Relaxed structures: In5AsSb4

Biaxial strain was applied to In5AsSb4 in the (0001) plane. Positive strain is tensile. Indices refer to the conventional cell of the ordered crystal (R3m). On the cubic axes of the simpler crystal in which As and Sb aren't told apart, (0001) is of the type {111}. The atoms and the rest of the lattice relaxed, so that the only stress is the imposed one.

In5AsSb4 (R3m), relaxed in optB88-vdW (SIESTA):
{"group": "R3m", "cell": {"a": 4.638, "c": 56.766}, "sites": [["As", "3a", 0, 0, 0.7498], ["In", "3a", 0, 0, 0.0014], ["In", "3a", 0, 0, 0.1985], ["In", "3a", 0, 0, 0.403], ["In", "3a", 0, 0, 0.5999], ["In", "3a", 0, 0, 0.7972], ["Sb", "3a", 0, 0, 0.148], ["Sb", "3a", 0, 0, 0.3521], ["Sb", "3a", 0, 0, 0.5494], ["Sb", "3a", 0, 0, 0.9508]]}

In5AsSb4 (R3m), +1.5% biaxial strain in the (0001) plane, relaxed in r2SCAN (VASP):
{"group": "R3m", "cell": {"a": 4.646, "c": 55.541}, "sites": [["As", "3a", 0, 0, 0.7496], ["In", "3a", 0, 0, 0.0016], ["In", "3a", 0, 0, 0.1988], ["In", "3a", 0, 0, 0.4031], ["In", "3a", 0, 0, 0.6002], ["In", "3a", 0, 0, 0.7974], ["Sb", "3a", 0, 0, 0.1477], ["Sb", "3a", 0, 0, 0.3518], ["Sb", "3a", 0, 0, 0.5491], ["Sb", "3a", 0, 0, 0.9505]]}

In5AsSb4 (R3m), +1.5% biaxial strain in the (0001) plane, relaxed in PBEsol (VASP):
{"group": "R3m", "cell": {"a": 4.622, "c": 55.219}, "sites": [["As", "3a", 0, 0, 0.7495], ["In", "3a", 0, 0, 0.0017], ["In", "3a", 0, 0, 0.1988], ["In", "3a", 0, 0, 0.4032], ["In", "3a", 0, 0, 0.6002], ["In", "3a", 0, 0, 0.7974], ["Sb", "3a", 0, 0, 0.1477], ["Sb", "3a", 0, 0, 0.3518], ["Sb", "3a", 0, 0, 0.5491], ["Sb", "3a", 0, 0, 0.9505]]}

In5AsSb4 (R3m), +1.5% biaxial strain in the (0001) plane, relaxed in optB88-vdW (SIESTA):
{"group": "R3m", "cell": {"a": 4.708, "c": 56.241}, "sites": [["As", "3a", 0, 0, 0.2505], ["In", "3a", 0, 0, 0.2026], ["In", "3a", 0, 0, 0.3998], ["In", "3a", 0, 0, 0.5968], ["In", "3a", 0, 0, 0.8012], ["In", "3a", 0, 0, 0.9983], ["Sb", "3a", 0, 0, 0.0495], ["Sb", "3a", 0, 0, 0.4509], ["Sb", "3a", 0, 0, 0.6482], ["Sb", "3a", 0, 0, 0.8523]]}

In5AsSb4 (R3m), +3% biaxial strain in the (0001) plane, relaxed in r2SCAN (VASP):
{"group": "R3m", "cell": {"a": 4.715, "c": 55.082}, "sites": [["As", "3a", 0, 0, 0.7495], ["In", "3a", 0, 0, 0.0019], ["In", "3a", 0, 0, 0.199], ["In", "3a", 0, 0, 0.4033], ["In", "3a", 0, 0, 0.6005], ["In", "3a", 0, 0, 0.7977], ["Sb", "3a", 0, 0, 0.1475], ["Sb", "3a", 0, 0, 0.3516], ["Sb", "3a", 0, 0, 0.5489], ["Sb", "3a", 0, 0, 0.9502]]}

In5AsSb4 (R3m), +3% biaxial strain in the (0001) plane, relaxed in PBEsol (VASP):
{"group": "R3m", "cell": {"a": 4.69, "c": 54.716}, "sites": [["As", "3a", 0, 0, 0.7492], ["In", "3a", 0, 0, 0.0019], ["In", "3a", 0, 0, 0.1991], ["In", "3a", 0, 0, 0.4034], ["In", "3a", 0, 0, 0.6005], ["In", "3a", 0, 0, 0.7977], ["Sb", "3a", 0, 0, 0.1475], ["Sb", "3a", 0, 0, 0.3515], ["Sb", "3a", 0, 0, 0.5489], ["Sb", "3a", 0, 0, 0.9502]]}

In5AsSb4 (R3m), +3% biaxial strain in the (0001) plane, relaxed in optB88-vdW (SIESTA):
{"group": "R3m", "cell": {"a": 4.777, "c": 55.724}, "sites": [["As", "3a", 0, 0, 0.7493], ["In", "3a", 0, 0, 0.002], ["In", "3a", 0, 0, 0.199], ["In", "3a", 0, 0, 0.4035], ["In", "3a", 0, 0, 0.6005], ["In", "3a", 0, 0, 0.7977], ["Sb", "3a", 0, 0, 0.1475], ["Sb", "3a", 0, 0, 0.3516], ["Sb", "3a", 0, 0, 0.5488], ["Sb", "3a", 0, 0, 0.9503]]}

In5AsSb4 (R3m), +4.5% biaxial strain in the (0001) plane, relaxed in r2SCAN (VASP):
{"group": "R3m", "cell": {"a": 4.783, "c": 54.646}, "sites": [["As", "3a", 0, 0, 0.2507], ["In", "3a", 0, 0, 0.2021], ["In", "3a", 0, 0, 0.3993], ["In", "3a", 0, 0, 0.5965], ["In", "3a", 0, 0, 0.8007], ["In", "3a", 0, 0, 0.9979], ["Sb", "3a", 0, 0, 0.05], ["Sb", "3a", 0, 0, 0.4514], ["Sb", "3a", 0, 0, 0.6487], ["Sb", "3a", 0, 0, 0.8527]]}

In5AsSb4 (R3m), +4.5% biaxial strain in the (0001) plane, relaxed in PBEsol (VASP):
{"group": "R3m", "cell": {"a": 4.758, "c": 54.227}, "sites": [["As", "3a", 0, 0, 0.749], ["In", "3a", 0, 0, 0.0022], ["In", "3a", 0, 0, 0.1993], ["In", "3a", 0, 0, 0.4037], ["In", "3a", 0, 0, 0.6008], ["In", "3a", 0, 0, 0.7979], ["Sb", "3a", 0, 0, 0.1472], ["Sb", "3a", 0, 0, 0.3513], ["Sb", "3a", 0, 0, 0.5486], ["Sb", "3a", 0, 0, 0.95]]}

In5AsSb4 (R3m), +4.5% biaxial strain in the (0001) plane, relaxed in optB88-vdW (SIESTA):
{"group": "R3m", "cell": {"a": 4.847, "c": 55.212}, "sites": [["As", "3a", 0, 0, 0.251], ["In", "3a", 0, 0, 0.2021], ["In", "3a", 0, 0, 0.3992], ["In", "3a", 0, 0, 0.5963], ["In", "3a", 0, 0, 0.8007], ["In", "3a", 0, 0, 0.9977], ["Sb", "3a", 0, 0, 0.05], ["Sb", "3a", 0, 0, 0.4514], ["Sb", "3a", 0, 0, 0.6487], ["Sb", "3a", 0, 0, 0.8528]]}

In5AsSb4 (R3m), +4.5% biaxial strain in the (0001) plane, other dimensions held, relaxed in r2SCAN (VASP):
{"group": "R3m", "cell": {"a": 4.783, "c": 56.031}, "sites": [["As", "3a", 0, 0, 0.2503], ["In", "3a", 0, 0, 0.2023], ["In", "3a", 0, 0, 0.3996], ["In", "3a", 0, 0, 0.5968], ["In", "3a", 0, 0, 0.801], ["In", "3a", 0, 0, 0.9983], ["Sb", "3a", 0, 0, 0.0497], ["Sb", "3a", 0, 0, 0.4511], ["Sb", "3a", 0, 0, 0.6484], ["Sb", "3a", 0, 0, 0.8524]]}

In5AsSb4 (R3m), +4.5% biaxial strain in the (0001) plane, other dimensions held, relaxed in PBEsol (VASP):
{"group": "R3m", "cell": {"a": 4.758, "c": 55.735}, "sites": [["As", "3a", 0, 0, 0.7496], ["In", "3a", 0, 0, 0.0018], ["In", "3a", 0, 0, 0.199], ["In", "3a", 0, 0, 0.4033], ["In", "3a", 0, 0, 0.6004], ["In", "3a", 0, 0, 0.7977], ["Sb", "3a", 0, 0, 0.1476], ["Sb", "3a", 0, 0, 0.3515], ["Sb", "3a", 0, 0, 0.5489], ["Sb", "3a", 0, 0, 0.9503]]}

In5AsSb4 (R3m), +4.5% biaxial strain in the (0001) plane, other dimensions held, relaxed in optB88-vdW (SIESTA):
{"group": "R3m", "cell": {"a": 4.847, "c": 56.768}, "sites": [["As", "3a", 0, 0, 0.2504], ["In", "3a", 0, 0, 0.2024], ["In", "3a", 0, 0, 0.3996], ["In", "3a", 0, 0, 0.5967], ["In", "3a", 0, 0, 0.801], ["In", "3a", 0, 0, 0.9982], ["Sb", "3a", 0, 0, 0.0497], ["Sb", "3a", 0, 0, 0.4511], ["Sb", "3a", 0, 0, 0.6485], ["Sb", "3a", 0, 0, 0.8524]]}
